Computed properties of ErAgIn (P-62m)

ErAgIn was modelled from ErAgPb (P-62m) by replacing Pb by In.

PBEsol: plane-wave DFT (VASP), gave the structure
MACE-MPA-0: machine-learned potential, relaxed for itself
WC: all-electron DFT with the Wu-Cohen GGA (FLEUR), at the PBEsol geometry

Computing times, on virtual CPUs of a shared Intel Xeon server
Method | k-points | One run
PBEsol (VASP) | 5×5×7 | not given
WC (FLEUR) | 5×5×7 | 17 min on 4 CPUs
MACE-MPA-0 | n/a | under 1 s on 1 CPU
One run is the wall time to compute the 9-atom cell from scratch, at fixed geometry with those k-points, plus any analysis of its bands, orbitals and charges, which differs between methods.

PBEsol: Without U the 4f levels lie too near the Fermi level. WC: The open 4f shell is treated as ordinary bands, which puts it at or too near the Fermi level, so gaps aren't realistic. The density of states is a broadened average over interpolated bands, and can be 20% or more from the value at the Fermi level itself. The spins were started parallel, and another order may lie lower.

The crystal is hexagonal (P-62m). Its primitive cell in fractional coordinates:
a, b, c = 7.265, 7.265, 4.544 Å; α, β, γ = 90°, 90°, 120°
Ag 0 0.2369 0.5
Ag 0.2369 0 0.5
Ag 0.7631 0.7631 0.5
Er 0 0.5658 0
Er 0.5658 0 0
Er 0.4342 0.4342 0
In 0 0 0
In 0.6667 0.3333 0.5
In 0.3333 0.6667 0.5

Formation energy (eV/atom): PBEsol gives −0.389, MACE-MPA-0 gives −0.385
Spin moment per atom (μB): PBEsol gives 0.86, WC gives 0.84
Volume per atom (Å³): PBEsol gives 23.08, MACE-MPA-0 gives 23.68
Bulk modulus (GPa): MACE-MPA-0 gives 65
Density of states at E_F (states/eV per atom): PBEsol gives 2.79, WC gives 6.19

It has no band gap in PBEsol, and the states at the Fermi level are mainly Er f.

At 0 K, MACE-MPA-0 finds no imaginary vibration in a supercell of 72 atoms.